Relaxed structures: Co2AlSi2

In Co2AlSi2, one Co atom in 12 was replaced by Li, In or Sb. All runs used one cell of 30 atoms, in which the atoms and the lattice relaxed.

Co2AlSi2 (P-3m1), relaxed in HISS:
{"group": "P-3m1", "cell": {"a": 3.853, "c": 4.527}, "sites": [["Al", "1a", 0, 0, 0], ["Co", "2d", "1/3", "2/3", 0.1606], ["Si", "2d", "1/3", "2/3", 0.6513]]}

Li substituting for Co in Co2AlSi2 (P-3m1), 1 in 12, relaxed in r2SCAN:
{"group": "P31m", "cell": {"a": 6.786, "c": 9.163}, "sites": [["Al", "3c", 0, 0.6622, 0.9872], ["Al", "3c", 0, 0.6666, 0.5025], ["Co", "1a", 0, 0, 0.5817], ["Co", "2b", "1/3", "2/3", 0.0811], ["Co", "2b", "1/3", "2/3", 0.5823], ["Co", "3c", 0, 0.3272, 0.9236], ["Co", "3c", 0, 0.3335, 0.419], ["Li", "1a", 0, 0, 0.076], ["Si", "1a", 0, 0, 0.3324], ["Si", "1a", 0, 0, 0.8239], ["Si", "2b", "1/3", "2/3", 0.3292], ["Si", "2b", "1/3", "2/3", 0.8256], ["Si", "3c", 0, 0.3329, 0.6748], ["Si", "3c", 0, 0.3567, 0.1762]]}

Li substituting for Co in Co2AlSi2 (P-3m1), 1 in 12, relaxed in PBEsol:
{"group": "P31m", "cell": {"a": 6.786, "c": 9.157}, "sites": [["Al", "3c", 0, 0.6628, 0.988], ["Al", "3c", 0, 0.6665, 0.5024], ["Co", "1a", 0, 0, 0.5811], ["Co", "2b", "1/3", "2/3", 0.081], ["Co", "2b", "1/3", "2/3", 0.5822], ["Co", "3c", 0, 0.3274, 0.9235], ["Co", "3c", 0, 0.3334, 0.4193], ["Li", "1a", 0, 0, 0.0754], ["Si", "1a", 0, 0, 0.3313], ["Si", "1a", 0, 0, 0.8236], ["Si", "2b", "1/3", "2/3", 0.3293], ["Si", "2b", "1/3", "2/3", 0.8258], ["Si", "3c", 0, 0.3329, 0.6747], ["Si", "3c", 0, 0.3551, 0.1761]]}

Li substituting for Co in Co2AlSi2 (P-3m1), 1 in 12, relaxed in r2SCAN+rVV10:
{"group": "P31m", "cell": {"a": 6.772, "c": 9.152}, "sites": [["Al", "3c", 0, 0.3335, 0.5025], ["Al", "3c", 0, 0.3376, 0.9875], ["Co", "1a", 0, 0, 0.5815], ["Co", "2b", "1/3", "2/3", 0.0811], ["Co", "2b", "1/3", "2/3", 0.5822], ["Co", "3c", 0, 0.6666, 0.4191], ["Co", "3c", 0, 0.6727, 0.9236], ["Li", "1a", 0, 0, 0.0757], ["Si", "1a", 0, 0, 0.3319], ["Si", "1a", 0, 0, 0.8237], ["Si", "2b", "1/3", "2/3", 0.3292], ["Si", "2b", "1/3", "2/3", 0.8255], ["Si", "3c", 0, 0.6439, 0.1762], ["Si", "3c", 0, 0.667, 0.6749]]}

Li substituting for Co in Co2AlSi2 (P-3m1), 1 in 12, relaxed in HSE06:
{"group": "P31m", "cell": {"a": 6.76, "c": 9.105}, "sites": [["Al", "3c", 0, 0.3336, 0.4976], ["Al", "3c", 0, 0.3376, 0.0124], ["Co", "1a", 0, 0, 0.419], ["Co", "2b", "1/3", "2/3", 0.4183], ["Co", "2b", "1/3", "2/3", 0.9196], ["Co", "3c", 0, 0.6669, 0.5806], ["Co", "3c", 0, 0.6733, 0.0756], ["Li", "1a", 0, 0, 0.925], ["Si", "1a", 0, 0, 0.1769], ["Si", "1a", 0, 0, 0.6679], ["Si", "2b", "1/3", "2/3", 0.1748], ["Si", "2b", "1/3", "2/3", 0.6707], ["Si", "3c", 0, 0.6438, 0.8237], ["Si", "3c", 0, 0.6671, 0.325]]}

Li substituting for Co in Co2AlSi2 (P-3m1), 1 in 12, relaxed in HISS:
{"group": "P31m", "cell": {"a": 6.716, "c": 9.045}, "sites": [["Al", "3c", 0, 0.6624, 0.9876], ["Al", "3c", 0, 0.6663, 0.5026], ["Co", "1a", 0, 0, 0.5809], ["Co", "2b", "1/3", "2/3", 0.0801], ["Co", "2b", "1/3", "2/3", 0.5812], ["Co", "3c", 0, 0.3268, 0.9248], ["Co", "3c", 0, 0.3326, 0.4196], ["Li", "1a", 0, 0, 0.0744], ["Si", "1a", 0, 0, 0.3326], ["Si", "1a", 0, 0, 0.8227], ["Si", "2b", "1/3", "2/3", 0.3292], ["Si", "2b", "1/3", "2/3", 0.8248], ["Si", "3c", 0, 0.3328, 0.6752], ["Si", "3c", 0, 0.3566, 0.1765]]}

In substituting for Co in Co2AlSi2 (P-3m1), 1 in 12, relaxed in r2SCAN:
{"group": "P31m", "cell": {"a": 6.872, "c": 9.26}, "sites": [["Al", "3c", 0, 0.3331, 0.4961], ["Al", "3c", 0, 0.3499, 0.0296], ["Co", "1a", 0, 0, 0.4159], ["Co", "2b", "1/3", "2/3", 0.4164], ["Co", "2b", "1/3", "2/3", 0.9197], ["Co", "3c", 0, 0.6634, 0.5805], ["Co", "3c", 0, 0.6788, 0.0762], ["In", "1a", 0, 0, 0.9073], ["Si", "1a", 0, 0, 0.1849], ["Si", "1a", 0, 0, 0.6476], ["Si", "2b", "1/3", "2/3", 0.1765], ["Si", "2b", "1/3", "2/3", 0.6669], ["Si", "3c", 0, 0.6085, 0.8201], ["Si", "3c", 0, 0.6655, 0.326]]}

In substituting for Co in Co2AlSi2 (P-3m1), 1 in 12, relaxed in PBEsol:
{"group": "P31m", "cell": {"a": 6.875, "c": 9.253}, "sites": [["Al", "3c", 0, 0.6503, 0.9704], ["Al", "3c", 0, 0.6668, 0.5041], ["Co", "1a", 0, 0, 0.5838], ["Co", "2b", "1/3", "2/3", 0.08], ["Co", "2b", "1/3", "2/3", 0.5834], ["Co", "3c", 0, 0.3208, 0.9238], ["Co", "3c", 0, 0.3363, 0.42], ["In", "1a", 0, 0, 0.0927], ["Si", "1a", 0, 0, 0.3518], ["Si", "1a", 0, 0, 0.815], ["Si", "2b", "1/3", "2/3", 0.3332], ["Si", "2b", "1/3", "2/3", 0.8237], ["Si", "3c", 0, 0.3346, 0.674], ["Si", "3c", 0, 0.3903, 0.1798]]}

In substituting for Co in Co2AlSi2 (P-3m1), 1 in 12, relaxed in r2SCAN+rVV10:
{"group": "P31m", "cell": {"a": 6.858, "c": 9.248}, "sites": [["Al", "3c", 0, 0.6502, 0.0294], ["Al", "3c", 0, 0.6668, 0.4961], ["Co", "1a", 0, 0, 0.416], ["Co", "2b", "1/3", "2/3", 0.4164], ["Co", "2b", "1/3", "2/3", 0.9198], ["Co", "3c", 0, 0.3213, 0.0762], ["Co", "3c", 0, 0.3365, 0.5804], ["In", "1a", 0, 0, 0.9074], ["Si", "1a", 0, 0, 0.185], ["Si", "1a", 0, 0, 0.6479], ["Si", "2b", "1/3", "2/3", 0.1765], ["Si", "2b", "1/3", "2/3", 0.667], ["Si", "3c", 0, 0.3345, 0.3259], ["Si", "3c", 0, 0.391, 0.82]]}

In substituting for Co in Co2AlSi2 (P-3m1), 1 in 12, relaxed in HSE06:
{"group": "P31m", "cell": {"a": 6.853, "c": 9.19}, "sites": [["Al", "3c", 0, 0.3334, 0.4961], ["Al", "3c", 0, 0.3506, 0.0299], ["Co", "1a", 0, 0, 0.4176], ["Co", "2b", "1/3", "2/3", 0.4165], ["Co", "2b", "1/3", "2/3", 0.921], ["Co", "3c", 0, 0.6631, 0.5795], ["Co", "3c", 0, 0.6796, 0.0748], ["In", "1a", 0, 0, 0.9089], ["Si", "1a", 0, 0, 0.1865], ["Si", "1a", 0, 0, 0.6485], ["Si", "2b", "1/3", "2/3", 0.1769], ["Si", "2b", "1/3", "2/3", 0.6664], ["Si", "3c", 0, 0.6096, 0.8197], ["Si", "3c", 0, 0.6655, 0.3257]]}

In substituting for Co in Co2AlSi2 (P-3m1), 1 in 12, relaxed in HISS:
{"group": "P31m", "cell": {"a": 6.808, "c": 9.128}, "sites": [["Al", "3c", 0, 0.6489, 0.9707], ["Al", "3c", 0, 0.6664, 0.5037], ["Co", "1a", 0, 0, 0.5817], ["Co", "2b", "1/3", "2/3", 0.0788], ["Co", "2b", "1/3", "2/3", 0.5835], ["Co", "3c", 0, 0.3205, 0.9256], ["Co", "3c", 0, 0.3368, 0.4207], ["In", "1a", 0, 0, 0.0898], ["Si", "1a", 0, 0, 0.351], ["Si", "1a", 0, 0, 0.8128], ["Si", "2b", "1/3", "2/3", 0.3336], ["Si", "2b", "1/3", "2/3", 0.8229], ["Si", "3c", 0, 0.3343, 0.6745], ["Si", "3c", 0, 0.3896, 0.1806]]}

Sb substituting for Co in Co2AlSi2 (P-3m1), 1 in 12, relaxed in r2SCAN:
{"group": "P31m", "cell": {"a": 6.895, "c": 9.26}, "sites": [["Al", "3c", 0, 0.6442, 0.9688], ["Al", "3c", 0, 0.6661, 0.5039], ["Co", "1a", 0, 0, 0.5813], ["Co", "2b", "1/3", "2/3", 0.0807], ["Co", "2b", "1/3", "2/3", 0.585], ["Co", "3c", 0, 0.3127, 0.9265], ["Co", "3c", 0, 0.3353, 0.4185], ["Sb", "1a", 0, 0, 0.0882], ["Si", "1a", 0, 0, 0.352], ["Si", "1a", 0, 0, 0.8083], ["Si", "2b", "1/3", "2/3", 0.3349], ["Si", "2b", "1/3", "2/3", 0.8239], ["Si", "3c", 0, 0.3337, 0.6735], ["Si", "3c", 0, 0.4034, 0.1826]]}

Sb substituting for Co in Co2AlSi2 (P-3m1), 1 in 12, relaxed in PBEsol:
{"group": "P31m", "cell": {"a": 6.895, "c": 9.256}, "sites": [["Al", "3c", 0, 0.3339, 0.4958], ["Al", "3c", 0, 0.3553, 0.0319], ["Co", "1a", 0, 0, 0.4185], ["Co", "2b", "1/3", "2/3", 0.4155], ["Co", "2b", "1/3", "2/3", 0.9199], ["Co", "3c", 0, 0.665, 0.5811], ["Co", "3c", 0, 0.6872, 0.0735], ["Sb", "1a", 0, 0, 0.9108], ["Si", "1a", 0, 0, 0.191], ["Si", "1a", 0, 0, 0.6476], ["Si", "2b", "1/3", "2/3", 0.1761], ["Si", "2b", "1/3", "2/3", 0.6652], ["Si", "3c", 0, 0.5979, 0.8178], ["Si", "3c", 0, 0.6662, 0.3262]]}

Sb substituting for Co in Co2AlSi2 (P-3m1), 1 in 12, relaxed in r2SCAN+rVV10:
{"group": "P31m", "cell": {"a": 6.88, "c": 9.247}, "sites": [["Al", "3c", 0, 0.3339, 0.4961], ["Al", "3c", 0, 0.3557, 0.0312], ["Co", "1a", 0, 0, 0.4188], ["Co", "2b", "1/3", "2/3", 0.4151], ["Co", "2b", "1/3", "2/3", 0.9194], ["Co", "3c", 0, 0.6648, 0.5814], ["Co", "3c", 0, 0.6872, 0.0735], ["Sb", "1a", 0, 0, 0.9118], ["Si", "1a", 0, 0, 0.1916], ["Si", "1a", 0, 0, 0.6482], ["Si", "2b", "1/3", "2/3", 0.1762], ["Si", "2b", "1/3", "2/3", 0.6651], ["Si", "3c", 0, 0.5969, 0.8174], ["Si", "3c", 0, 0.6662, 0.3264]]}

Sb substituting for Co in Co2AlSi2 (P-3m1), 1 in 12, relaxed in HSE06:
{"group": "P31m", "cell": {"a": 6.879, "c": 9.185}, "sites": [["Al", "3c", 0, 0.3342, 0.4964], ["Al", "3c", 0, 0.3578, 0.031], ["Co", "1a", 0, 0, 0.4215], ["Co", "2b", "1/3", "2/3", 0.4146], ["Co", "2b", "1/3", "2/3", 0.9202], ["Co", "3c", 0, 0.6643, 0.5808], ["Co", "3c", 0, 0.69, 0.0712], ["Sb", "1a", 0, 0, 0.9149], ["Si", "1a", 0, 0, 0.1943], ["Si", "1a", 0, 0, 0.6501], ["Si", "2b", "1/3", "2/3", 0.1765], ["Si", "2b", "1/3", "2/3", 0.6643], ["Si", "3c", 0, 0.5984, 0.8168], ["Si", "3c", 0, 0.6664, 0.3265]]}

Sb substituting for Co in Co2AlSi2 (P-3m1), 1 in 12, relaxed in HISS:
{"group": "P31m", "cell": {"a": 6.832, "c": 9.121}, "sites": [["Al", "3c", 0, 0.3343, 0.4967], ["Al", "3c", 0, 0.3585, 0.0303], ["Co", "1a", 0, 0, 0.4226], ["Co", "2b", "1/3", "2/3", 0.4144], ["Co", "2b", "1/3", "2/3", 0.9205], ["Co", "3c", 0, 0.664, 0.5806], ["Co", "3c", 0, 0.6904, 0.0704], ["Sb", "1a", 0, 0, 0.9163], ["Si", "1a", 0, 0, 0.1955], ["Si", "1a", 0, 0, 0.6511], ["Si", "2b", "1/3", "2/3", 0.1768], ["Si", "2b", "1/3", "2/3", 0.6641], ["Si", "3c", 0, 0.5992, 0.8163], ["Si", "3c", 0, 0.6664, 0.3265]]}
